Relaxed structures: Pb2BiTaO6

A uniaxial stress strained Pb2BiTaO6 along [11-20]. Positive strain is tensile. Indices refer to the conventional cell of the ordered crystal (R-3). The atoms and the rest of the lattice relaxed, so that the only stress is the imposed one.

Pb2BiTaO6 (R-3), -2% uniaxial strain along [11-20], relaxed in PBE (VASP):
{"group": "P-1", "cell": {"a": 5.9, "b": 5.912, "c": 5.983, "alpha": 62.47, "beta": 62.54, "gamma": 61.38}, "sites": [["Bi", "1a", 0, 0, 0], ["O", "2i", 0.1887, 0.3539, 0.6958], ["O", "2i", 0.2849, 0.8163, 0.6434], ["O", "2i", 0.3573, 0.7031, 0.1889], ["Pb", "2i", 0.2629, 0.2654, 0.273], ["Ta", "1h", 0.5, 0.5, 0.5]]}

Pb2BiTaO6 (R-3), -1% uniaxial strain along [11-20], relaxed in PBE (VASP):
{"group": "P-1", "cell": {"a": 5.91, "b": 5.916, "c": 5.951, "alpha": 62.54, "beta": 62.57, "gamma": 62.0}, "sites": [["Bi", "1a", 0, 0, 0], ["O", "2i", 0.1879, 0.3551, 0.6993], ["O", "2i", 0.2918, 0.8145, 0.6438], ["O", "2i", 0.3563, 0.7029, 0.1882], ["Pb", "2i", 0.2656, 0.2667, 0.2703], ["Ta", "1h", 0.5, 0.5, 0.5]]}

Pb2BiTaO6 (R-3), +1% uniaxial strain along [11-20], relaxed in PBE (VASP):
{"group": "P-1", "cell": {"a": 5.894, "b": 5.927, "c": 5.933, "alpha": 63.19, "beta": 62.62, "gamma": 62.65}, "sites": [["Bi", "1a", 0, 0, 0], ["O", "2i", 0.1868, 0.7021, 0.3551], ["O", "2i", 0.2944, 0.6442, 0.8125], ["O", "2i", 0.355, 0.1895, 0.6976], ["Pb", "2i", 0.2656, 0.2687, 0.2699], ["Ta", "1h", 0.5, 0.5, 0.5]]}

Pb2BiTaO6 (R-3), +2% uniaxial strain along [11-20], relaxed in PBE (VASP):
{"group": "P-1", "cell": {"a": 5.868, "b": 5.934, "c": 5.947, "alpha": 63.76, "beta": 62.64, "gamma": 62.69}, "sites": [["Bi", "1a", 0, 0, 0], ["O", "2i", 0.1862, 0.7017, 0.3546], ["O", "2i", 0.2916, 0.6444, 0.8122], ["O", "2i", 0.3542, 0.1915, 0.6933], ["Pb", "2i", 0.2635, 0.2694, 0.272], ["Ta", "1h", 0.5, 0.5, 0.5]]}

Pb2BiTaO6 (R-3), +2% uniaxial strain along [11-20], other dimensions held, relaxed in PBE (VASP):
{"group": "P-1", "cell": {"a": 5.921, "b": 5.953, "c": 5.953, "alpha": 63.61, "beta": 62.76, "gamma": 62.76}, "sites": [["Bi", "1a", 0, 0, 0], ["O", "2i", 0.1886, 0.7008, 0.354], ["O", "2i", 0.2959, 0.6462, 0.8105], ["O", "2i", 0.3528, 0.1928, 0.6953], ["Pb", "2i", 0.2669, 0.2706, 0.2726], ["Ta", "1h", 0.5, 0.5, 0.5]]}
